Crystal record: La3RhZn3Ge2 (P-62m)

This crystal was derived from La3RhIn3Sn2 (P-62m) by replacing In by Zn, then replacing Sn by Ge.

How was it computed?
Structure relaxed by r2SCAN in the program VASP. Relaxed separately: PBEsol (VASP) and the machine-learned potential PET-MAD-S 1.6.

Computing times, on virtual CPUs of a shared AMD EPYC server
Method | k-points | One run
r2SCAN (VASP) | 5×5×7 | not given
PBEsol (VASP) | 5×5×7 | not given
MS-PBEl (VASP) | 5×5×7 | not given
PET-MAD-S 1.6 | n/a | under 1 s on 1 CPU
PBEsol+DMFT (w2dynamics) | 8×6×6 | 7.9 min on 8 CPUs
One run is the wall time to compute the 9-atom cell from scratch, at fixed geometry with those k-points, plus any analysis of its bands, orbitals and charges, which differs between methods. DMFT's k-points and times are for primitive cells, which can have fewer atoms, and one run covers its bands and all the iterations of its loop.

The density of states is a broadened average over interpolated bands, and can be 20% or more from the value at the Fermi level itself. The k-mesh alone can make changes of about 3% in the density of states, so its trend here is hardly resolved.

What does the calculation predict?
Formation energy (eV/atom): r2SCAN gives −0.739, PBEsol gives −0.671, PET-MAD-S 1.6 gives −0.748
Volume per atom (Å³): r2SCAN gives 21.88, PBEsol gives 21.03, PET-MAD-S 1.6 gives 21.71
Bulk modulus (GPa): PET-MAD-S 1.6 gives 67
Density of states within 0.4 eV of E_F (states/eV per atom): r2SCAN gives 0.40, PBEsol gives 0.43

It has no band gap in r2SCAN. PBEsol in the program GPAW has no result, as it didn't converge within the allowed steps. Dynamical mean-field theory (PBEsol+DMFT in w2dynamics; U = 4.5 eV and J = 0.67 eV on Rh d; no 4f states) describes the paramagnet at 600 K. Such results depend on U and J. The paramagnet is a Fermi liquid. It has a mass enhancement of 1.0 and no large unscreened d moment.

What is known of its stability?
At 0 K, PET-MAD-S 1.6 finds no imaginary vibration in a supercell of 72 atoms.

Where are the atoms?
The crystal is hexagonal (P-62m). Its primitive cell in POSCAR format:
La3RhZn3Ge2
1.0
7.0582 0 0
-3.5291 6.1126 0
0 0 4.5651
Rh Zn Ge La
1 3 2 3
Direct
0 0 0
0.7768 0 0.5
0.2232 0.2232 0.5
0 0.7768 0.5
0.3333 0.6667 0.5
0.6667 0.3333 0.5
0.3982 0 0
0.6018 0.6018 0
0 0.3982 0